IrPtPdSi3 (P4mm)

IrPtPdSi3 was derived from RuPtPdSi3 (P4mm; itself made from RuSi by substitution) by replacing Ru by Ir.

GPAW relaxed the cell in PBEsol, with GPAW's PBE PAW data sets, plane waves to 650 eV, Gaussian smearing of 0.1 eV. A copy was also relaxed with the machine-learned potential MACE-MPA-0.

Computing times, on virtual CPUs of a shared Intel Xeon server
Method | k-points | One run
PBEsol (GPAW) | 12×12×4 | 2.4 min on 2 CPUs
LAK (VASP) | 12×12×4 | not given
MACE-MPA-0 | n/a | under 1 s on 1 CPU
One run is the wall time to compute the 6-atom cell from scratch, at fixed geometry with those k-points, plus any analysis of its bands, orbitals and charges, which differs between methods.

A machine-learned potential finds that this structure, once disturbed, distorts and gains at least 236 meV per atom. The density of states is a broadened average over interpolated bands, and can be 20% or more from the value at the Fermi level itself.

The crystal is tetragonal (P4mm). Its primitive cell in POSCAR format:
IrPtPdSi3
1.0
2.9759 0 0
0 2.9759 0
0 0 9.332
Si Ir Pd Pt
3 1 1 1
Direct
0.5 0.5 0.1615
0.5 0.5 0.5007
0.5 0.5 0.8385
0 0 0.0038
0 0 0.3276
0 0 0.6679

At 0 K, MACE-MPA-0 finds it unstable, with imaginary vibration at the zone centre (down to 53i cm⁻¹).

Method | Formation energy (eV/atom) | Volume per atom (Å³) | Density of states at E_F (states/eV per atom)
PBEsol | −0.307 | 13.77 | 0.58
MACE-MPA-0 | −0.277 | 13.87 | n/a

It has no band gap in PBEsol.